BaSrMg4Ag6 (P6/mmm)

This crystal was derived from SrMg2Ag3 (P6/mmm) by replacing 50% of the Sr by Ba in an ordered pattern.

Our DFT code relaxed the cell in r2SCAN, with our DFT code's soft PAW datasets, plane waves to 500 eV, Gaussian smearing of 0.1 eV. A copy was also relaxed with the hybrid HSE06 (our DFT code), PBEsol (our DFT code) and the machine-learned potential PET-OMat-S.

Computing times, on virtual CPUs of a shared AMD EPYC server
Method | k-points | One run
r2SCAN (our DFT code) | 6×6×4 | 79 s on 1 CPU
r2SCAN (VASP) | 6×6×4 | not given
PBEsol (our DFT code) | 6×6×4 | 49 s on 1 CPU
mBEEF (VASP) | 6×6×4 | not given
r2SCAN+SOC (our DFT code) | 6×6×4 | 60 s on 4 CPUs
HSE12s (our DFT code) | 6×6×4 | 54 s on 8 CPUs
HSE06 (our DFT code) | 6×6×4 | 49 s on 8 CPUs
PET-OMat-S | n/a | under 1 s on 1 CPU
One run is the wall time to compute the 12-atom cell from scratch, at fixed geometry with those k-points, plus any analysis of its bands, orbitals and charges, which differs between methods.

HSE06 tends to make a metal's bands too wide and its moments too large, so a GGA is often nearer to measurement. The density of states is a broadened average over interpolated bands, and can be 20% or more from the value at the Fermi level itself.

The crystal is hexagonal (P6/mmm). Its primitive cell in POSCAR format:
BaSrMg4Ag6
1.0
6.0368 0 0
-3.0184 5.2281 0
0 0 8.8825
Mg Ba Sr Ag
4 1 1 6
Direct
0.3333 0.6667 0
0.3333 0.6667 0.5
0.6667 0.3333 0
0.6667 0.3333 0.5
0 0 0
0 0 0.5
0.5 0 0.2522
0.5 0 0.7478
0.5 0.5 0.2522
0.5 0.5 0.7478
0 0.5 0.2522
0 0.5 0.7478

Formation energy (eV/atom): r2SCAN gives −0.193, HSE06 gives −0.205, PBEsol gives −0.212, PET-OMat-S gives −0.234
Volume per atom (Å³): r2SCAN gives 23.36, HSE06 gives 24.02, PBEsol gives 22.60, PET-OMat-S gives 23.99
Bulk modulus (GPa): HSE06 gives 43, PBEsol gives 51, PET-OMat-S gives 46
Density of states within 0.4 eV of E_F (states/eV per atom): r2SCAN gives 0.44, HSE06 gives 0.40, PBEsol gives 0.47

It has no band gap in r2SCAN. It has none in HSE12s or HSE06 either.

At 0 K, r2SCAN finds no imaginary vibration at the zone centre.